Relaxed structures: Li4MgGeO4

In Li4MgGeO4, every Ge atom was replaced by Cd or Pb. Each began in the structure of Li4MgGeO4, and the atoms and the lattice relaxed within its symmetry.

Li4MgCdO4 (C2/m), held on the lattice of Li4MgGeO4, relaxed in PBEsol (VASP):
{"group": "C2/m", "cell": {"a": 11.349, "b": 3.023, "c": 5.601, "beta": 104.7}, "sites": [["Cd", "2a", 0, 0, 0], ["Li", "4i", 0.191, 0.5, 0.0955], ["Li", "4i", 0.1918, 0.5, 0.5931], ["Mg", "2c", 0, 0, 0.5], ["O", "4i", 0.1381, 0, 0.3376], ["O", "4i", 0.1407, 0, 0.8036]]}
